Relaxed structures: ScAs

Films of ScAs with (001) faces were cut to different thicknesses. Each has the bulk's composition, and bare surfaces. The in-plane lattice was held at the bulk's, and all atoms relaxed.

ScAs (Fm-3m), relaxed in r2SCAN (our DFT code):
{"group": "Fm-3m", "cell": {"a": 5.475}, "sites": [["As", "4b", 0, 0, 0.5], ["Sc", "4a", 0, 0, 0]]}

ScAs (Fm-3m), relaxed in SOGGA (VASP):
{"group": "Fm-3m", "cell": {"a": 5.4}, "sites": [["As", "4b", 0, 0, 0.5], ["Sc", "4a", 0, 0, 0]]}

The (001) surface of ScAs (Fm-3m), 8.1 Å film, relaxed in r2SCAN (our DFT code):
6
Lattice="3.8713 0 0 0 3.8713 0 0 0 18.4124" pbc="T T F"
As 0 0 6.395
Sc 1.936 1.936 6.568
Sc 0 0 9.206
As 1.936 1.936 9.206
Sc 1.936 1.936 11.844
As 0 0 12.018

The (001) surface of ScAs (Fm-3m), 8.1 Å film, relaxed in PBEsol (our DFT code):
6
Lattice="3.8258 0 0 0 3.8258 0 0 0 18.4124" pbc="T T F"
As 0 0 6.418
Sc 1.913 1.913 6.592
Sc 0 0 9.206
As 1.913 1.913 9.206
Sc 1.913 1.913 11.82
As 0 0 11.994

The (001) surface of ScAs (Fm-3m), 8.1 Å film, relaxed in SOGGA (VASP):
6
Lattice="3.8184 0 0 0 3.8184 0 0 0 18.4124" pbc="T T F"
As 0 0 6.42
Sc 1.909 1.909 6.595
Sc 0 0 9.206
As 1.909 1.909 9.206
Sc 1.909 1.909 11.817
As 0 0 11.992

The (001) surface of ScAs (Fm-3m), 10.8 Å film, relaxed in r2SCAN (our DFT code):
8
Lattice="3.8713 0 0 0 3.8713 0 0 0 21.1187" pbc="T T F"
As 0 0 6.365
Sc 1.936 1.936 6.57
Sc 0 0 9.156
As 1.936 1.936 9.221
As 0 0 11.898
Sc 1.936 1.936 11.962
Sc 0 0 14.549
As 1.936 1.936 14.753

The (001) surface of ScAs (Fm-3m), 10.8 Å film, relaxed in PBEsol (our DFT code):
8
Lattice="3.8258 0 0 0 3.8258 0 0 0 21.1187" pbc="T T F"
As 0 0 6.398
Sc 1.913 1.913 6.613
Sc 0 0 9.175
As 1.913 1.913 9.239
As 0 0 11.88
Sc 1.913 1.913 11.943
Sc 0 0 14.506
As 1.913 1.913 14.721

The (001) surface of ScAs (Fm-3m), 10.8 Å film, relaxed in SOGGA (VASP):
8
Lattice="3.8184 0 0 0 3.8184 0 0 0 21.1187" pbc="T T F"
As 0 0 6.401
Sc 1.909 1.909 6.62
Sc 0 0 9.176
As 1.909 1.909 9.245
As 0 0 11.874
Sc 1.909 1.909 11.943
Sc 0 0 14.498
As 1.909 1.909 14.718

The (001) surface of ScAs (Fm-3m), 13.5 Å film, relaxed in r2SCAN (our DFT code):
10
Lattice="3.8713 0 0 0 3.8713 0 0 0 23.8249" pbc="T T F"
As 0 0 6.351
Sc 1.936 1.936 6.546
Sc 0 0 9.157
As 1.936 1.936 9.19
As 0 0 11.912
Sc 1.936 1.936 11.912
As 1.936 1.936 14.635
Sc 0 0 14.668
Sc 1.936 1.936 17.279
As 0 0 17.474

The (001) surface of ScAs (Fm-3m), 13.5 Å film, relaxed in PBEsol (our DFT code):
10
Lattice="3.8258 0 0 0 3.8258 0 0 0 23.8249" pbc="T T F"
As 0 0 6.405
Sc 1.913 1.913 6.603
Sc 0 0 9.195
As 1.913 1.913 9.222
As 0 0 11.912
Sc 1.913 1.913 11.912
Sc 0 0 14.63
As 1.913 1.913 14.603
Sc 1.913 1.913 17.222
As 0 0 17.42

The (001) surface of ScAs (Fm-3m), 13.5 Å film, relaxed in SOGGA (VASP):
10
Lattice="3.8184 0 0 0 3.8184 0 0 0 23.8249" pbc="T T F"
As 0 0 6.411
Sc 1.909 1.909 6.611
Sc 0 0 9.199
As 1.909 1.909 9.228
As 0 0 11.912
Sc 1.909 1.909 11.912
Sc 0 0 14.626
As 1.909 1.909 14.597
Sc 1.909 1.909 17.214
As 0 0 17.414

The (001) surface of ScAs (Fm-3m), 16.2 Å film, relaxed in r2SCAN (our DFT code):
12
Lattice="3.8713 0 0 0 3.8713 0 0 0 26.5311" pbc="T T F"
As 0 0 6.334
Sc 1.936 1.936 6.533
Sc 0 0 9.138
As 1.936 1.936 9.178
As 0 0 11.883
Sc 1.936 1.936 11.911
Sc 0 0 14.62
As 1.936 1.936 14.648
As 0 0 17.353
Sc 1.936 1.936 17.393
Sc 0 0 19.998
As 1.936 1.936 20.197

The (001) surface of ScAs (Fm-3m), 16.2 Å film, relaxed in PBEsol (our DFT code):
12
Lattice="3.8258 0 0 0 3.8258 0 0 0 26.5311" pbc="T T F"
As 0 0 6.403
Sc 1.913 1.913 6.607
Sc 0 0 9.19
As 1.913 1.913 9.228
As 0 0 11.897
Sc 1.913 1.913 11.93
Sc 0 0 14.601
As 1.913 1.913 14.634
As 0 0 17.303
Sc 1.913 1.913 17.341
Sc 0 0 19.924
As 1.913 1.913 20.128

The (001) surface of ScAs (Fm-3m), 16.2 Å film, relaxed in SOGGA (VASP):
12
Lattice="3.8184 0 0 0 3.8184 0 0 0 26.5311" pbc="T T F"
As 0 0 6.411
Sc 1.909 1.909 6.619
Sc 0 0 9.196
As 1.909 1.909 9.238
As 0 0 11.898
Sc 1.909 1.909 11.934
Sc 0 0 14.597
As 1.909 1.909 14.634
As 0 0 17.293
Sc 1.909 1.909 17.335
Sc 0 0 19.913
As 1.909 1.909 20.12
